Monoclinic Ge3SeTe2 from first principles

This crystal was built from Pb3SeTe2 (C2/c) by replacing Pb by Ge.

How was it computed?
The geometry is from r2SCAN (our DFT code, 500 eV cutoff) under symmetry constraints. Single-point runs followed with the hybrid HSE06 (our DFT code). Values from PBEsol (our DFT code) and the machine-learned potential PET-OMat-S follow a separate relaxation.

Computing times, on virtual CPUs of a shared AMD EPYC server
Method | k-points | One run
r2SCAN (our DFT code) | 6×6×6 | 1.7 min on 2 CPUs
r2SCAN (VASP) | 6×6×6 | not given
PBEsol (our DFT code) | 6×6×6 | 2.2 min on 1 CPU
MS2 (VASP) | 6×6×6 | not given
MS1 (VASP) | 6×6×6 | not given
B3LYP (our DFT code) | 4×4×3 | 88 s on 4 CPUs
HSE06 (our DFT code) | 6×6×6 | 2 min on 16 CPUs
PET-OMat-S | n/a | under 1 s on 1 CPU
One run is the wall time to compute the 12-atom cell from scratch, at fixed geometry with those k-points, plus any analysis of its bands, orbitals and charges, which differs between methods.

A machine-learned potential finds that this structure, once disturbed, distorts and gains at least 30 meV per atom. Spin-orbit coupling is left out of the properties listed below, though the crystal holds Te.

Where are the atoms?
Monoclinic, C2/c (No. 15), with a = 7.153 Å, b = 12.479 Å, c = 7.178 Å, β = 109.5°
Se 4e (0, 0.0891, 1/4)
Te 4e (0, 0.7446, 1/4), 4e (0, 0.4172, 1/4)
Ge 4d (1/4, 3/4, 0), 8f (0.239, 0.0798, 0.007)

Ge has 2 Se at 2.82 to 2.94 and 4 Te at 2.91 to 3.03 Å.

What does the calculation predict?
Property | Method and value
Band gap (eV) | r2SCAN gives 0.20, HSE06 gives 0.49, PBEsol gives 0.08
Formation energy (eV/atom) | r2SCAN gives −0.025, PBEsol gives −0.123, PET-OMat-S gives −0.106
Volume per atom (Å³) | r2SCAN gives 25.17, PBEsol gives 24.31, PET-OMat-S gives 25.64
Highest TO phonon at Γ (cm⁻¹) | PBEsol gives 171, PET-OMat-S gives 160

The r2SCAN gap is so narrow that the bands may be crossed or inverted. The hybrid B3LYP in our DFT code disagrees on the band gap, giving 0.89 eV.

What is known of its stability?
The polar vibrations of monochalcogenides of Ge, Sn or Pb are sensitive to the pseudopotential, the basis and, with a narrow gap or none, the k-mesh. Under one functional, two programs can differ on them by tens of cm⁻¹, and even on whether the cell is stable, so a difference between methods needn't come from the functional. At 0 K, PBEsol finds it unstable, with imaginary vibration at the zone centre (down to 89i cm⁻¹).